Crystal record: Ba2MnO3 (Immm)

Ba2MnO3 was built from Sr2CuO3 (Immm) by replacing Cu by Mn, then replacing Sr by Ba.

How was it computed?
Our DFT code relaxed the cell in r2SCAN, with our DFT code's soft PAW datasets, plane waves to 500 eV, Gaussian smearing of 0.1 eV. A copy was also relaxed with the hybrid HSE06 (our DFT code).

Computing times, on virtual CPUs of a shared AMD EPYC server
Method | k-points | One run
r2SCAN (our DFT code) | 10×10×10 | 3.3 min on 1 CPU
rMS-RPBEl (VASP) | 10×10×10 | not given
r2SCAN+rVV10 (our DFT code) | 10×10×10 | 97 s on 1 CPU
HSE06 (our DFT code) | 8×8×8 | 60 s on 8 CPUs
HSEsol (our DFT code) | 8×8×8 | 81 s on 8 CPUs
One run is the wall time to compute the 6-atom cell from scratch, at fixed geometry with those k-points, plus any analysis of its bands, orbitals and charges, which differs between methods.

A machine-learned potential finds that this structure, once disturbed, distorts and gains at least 12 meV per atom. r2SCAN tends to overstate a metal's moments. The formation energy's elemental references include antiferromagnetic fcc Mn. HSE06 tends to make a metal's bands too wide and its moments too large, so a GGA is often nearer to measurement. Bulk Ba2MnO3 was computed with parallel spins. At its relaxed geometry under PBEsol, the lower of two antiparallel starts ends within 15 meV per magnetic atom, so the true order is left open.

Where are the atoms?
The crystal is orthorhombic (Immm). Its primitive cell in fractional coordinates:
a, b, c = 3.902, 3.998, 7.173 Å; α, β, γ = 106.18°, 105.78°, 90°
O 0 0.5 0
O 0.8536 0.8536 0.7072
O 0.1464 0.1464 0.2928
Mn 0 0 0
Ba 0.6456 0.6456 0.2912
Ba 0.3544 0.3544 0.7088

What does the calculation predict?
Formation energy (eV/atom): r2SCAN gives −2.550, HSE06 gives −2.314
Spin moment per atom (μB): r2SCAN gives 0.57, HSE06 gives 0.59
Volume per atom (Å³): r2SCAN gives 17.18, HSE06 gives 17.19

It has no band gap in r2SCAN. It has none in HSE06 or HSEsol either. The force field rigid-ion Morse has no result, as it relaxes the crystal to another structure. PBEsol+DMFT in the program w2dynamics has no result, as its Monte Carlo chains stayed in different states.

What is known of its stability?
At 0 K, r2SCAN finds no imaginary vibration at the zone centre, though the machine-learned potential PET-OMat-S finds it unstable, with imaginary vibration in a supercell of 24 atoms (down to 530i cm⁻¹).